Crystal record: Ti4NbN5 (R-3m)

The starting structure is that of TiN (Fm-3m), with 1/5 of the Ti replaced by Nb in one ordered arrangement.

The DFT code relaxed the cell in PBEsol, with the DFT code's soft PAW datasets, plane waves to 420 eV, Gaussian smearing of 0.1 eV. A copy was also relaxed with the machine-learned potential PET-OMat-S.

Computing times, on virtual CPUs of a shared Intel Xeon (Granite Rapids) server
Method | k-points | One run
PBEsol | 13×13×13 | 4.4 min on 1 CPU
r2SCAN | 13×13×13 | 1.8 min on 2 CPUs
PET-OMat-S | n/a | under 1 s on 1 CPU
One run is the wall time to compute the 10-atom cell from scratch, at fixed geometry with those k-points, plus any analysis of its bands, orbitals and charges, which differs between methods.

The density of states is a broadened average over interpolated bands, and can be 20% or more from the value at the Fermi level itself. The k-mesh alone can make changes of about 3% in the density of states, so its trend here is hardly resolved.

{"space_group": "R-3m (No. 166, hexagonal axes)", "abc_angstrom": [2.989, 2.989, 36.981], "angles": [90, 90, 120], "sites": [["N", "6c", 0, 0, 0.2969], ["N", "6c", 0, 0, 0.1012], ["N", "3b", 0, 0, 0.5], ["Ti", "6c", 0, 0, 0.4019], ["Ti", "6c", 0, 0, 0.1994], ["Nb", "3a", 0, 0, 0]]}

At 0 K, PBEsol finds no imaginary vibration at the zone centre, though PET-OMat-S finds it unstable, with imaginary vibration in a supercell of 40 atoms (down to 178i cm⁻¹).

Property | PBEsol | PET-OMat-S
Formation energy (eV/atom) | −1.778 | −1.613
Volume per atom (Å³) | 9.54 | 9.89
Bulk modulus (GPa) | n/a | 275
Density of states at E_F (states/eV per atom) | 0.43 | n/a
Highest phonon at Γ (cm⁻¹) | 607 | 573

It has no band gap in PBEsol, and the states at the Fermi level are mainly Ti d. The tight-binding model GFN1-xTB disagrees on the volume per atom, giving 8.55 Å³.